Tetragonal Al2ScCd from first principles

Al2ScCd was derived from Mg2ScZn (I4/mmm) by replacing Zn by Cd, then replacing Mg by Al.

Structure relaxed by r2SCAN in the program VASP. Relaxed separately: PBEsol (VASP), the machine-learned potential PET-OMAD-S and r2SCAN-L (VASP).

Computing times, on virtual CPUs of a shared Intel Xeon server
Method | k-points | One run
r2SCAN (VASP) | 7×7×7 | not given
r2SCAN (GPAW) | 7×7×7 | 18 min on 4 CPUs
PBEsol (VASP) | 7×7×7 | not given
r2SCAN-L (VASP) | 7×7×7 | not given
LAK (VASP) | 7×7×7 | not given
PET-OMAD-S | n/a | under 1 s on 1 CPU
One run is the wall time to compute the 8-atom cell from scratch, at fixed geometry with those k-points, plus any analysis of its bands, orbitals and charges, which differs between methods.

The cell's proportions changed by 44% as it relaxed. r2SCAN-L is an orbital-free form of r2SCAN, which takes the density's Laplacian in place of the kinetic energy density. The density of states is a broadened average over interpolated bands, and can be 20% or more from the value at the Fermi level itself.

The crystal is tetragonal (I4/mmm). Its primitive cell in POSCAR format:
Al2ScCd
1.0
0 -4.1977 0
-4.1977 0 0
2.0989 -2.0989 -8.4625
Al Sc Cd
4 2 2
Direct
0.5 0 0
0 0.5 0
0.378 0.622 0.244
0.622 0.378 0.756
0.1146 0.8854 0.7707
0.8854 0.1146 0.2293
0.75 0.75 0.5
0.25 0.25 0.5

At 0 K, PET-OMAD-S finds no imaginary vibration in a supercell of 32 atoms.

Property | r2SCAN | PBEsol | PET-OMAD-S | r2SCAN-L
Formation energy (eV/atom) | −0.329 | −0.336 | −0.342 | −0.307
Volume per atom (Å³) | 18.64 | 18.30 | 18.21 | 18.57
Bulk modulus (GPa) | n/a | n/a | 74 | n/a
Density of states within 0.4 eV of E_F (states/eV per atom) | 0.49 | 0.53 | n/a | 0.54

It has no band gap in r2SCAN.